Crystal record: Co4Pt2Cu3Ni3 (Pmm2)

Co4Pt2Cu3Ni3 was modelled from Co2PtNi3 (Amm2; itself made from Ni by substitution) by making a 1 + 1 superlattice of Ni and Cu (010) planes (on the ordered crystal's own axes).

PBEsol: plane-wave DFT (VASP), gave the structure
SevenNet-0: machine-learned potential, relaxed for itself
r2SCAN: meta-GGA DFT (VASP), at the PBEsol geometry

Computing times, on virtual CPUs of a shared Intel Xeon server
Method | k-points | One run
PBEsol (VASP) | 13×8×3 | 3.6 min on 12 CPUs
r2SCAN (VASP) | 13×8×3 | 12 min on 16 CPUs
TM (VASP) | 13×8×3 | 9.6 min on 16 CPUs
SevenNet-0 | n/a | under 1 s on 1 CPU
One run is the wall time to compute the 12-atom cell from scratch, at fixed geometry with those k-points, plus any analysis of its bands, orbitals and charges, which differs between methods.

The density of states is a broadened average over interpolated bands, and can be 20% or more from the value at the Fermi level itself. The spins were started parallel, and another order may lie lower.

The crystal is orthorhombic, Pmm2 (No. 25), with a = 2.584 Å, b = 4.122 Å, c = 13.040 Å. Its sites are Co 1a (0, 0, 0.4414), 1c (1/2, 0, 0.9408), 1a (0, 0, 0.7829), 1c (1/2, 0, 0.2867); Cu 1b (0, 1/2, 0.8952), 1a (0, 0, 0.1054), 1b (0, 1/2, 0.5513); Ni 1d (1/2, 1/2, 0.3939), 1c (1/2, 0, 0.6044), 1d (1/2, 1/2, 0.0524); Pt 1b (0, 1/2, 0.2232), 1d (1/2, 1/2, 0.7224).

At 0 K, SevenNet-0 finds no imaginary vibration at the zone centre. In PBEsol it is unstable against its elements.

Property | PBEsol | SevenNet-0 | r2SCAN
Formation energy (eV/atom) | 0.045 | 0.022 | n/a
Spin moment per atom (μB) | 0.77 | n/a | 0.84
Volume per atom (Å³) | 11.58 | 12.06 | n/a
Bulk modulus (GPa) | n/a | 190 | n/a
Density of states within 0.4 eV of E_F (states/eV per atom) | 1.12 | n/a | 0.90

It has no band gap in PBEsol, and the states at the Fermi level are mainly Co d and Ni d.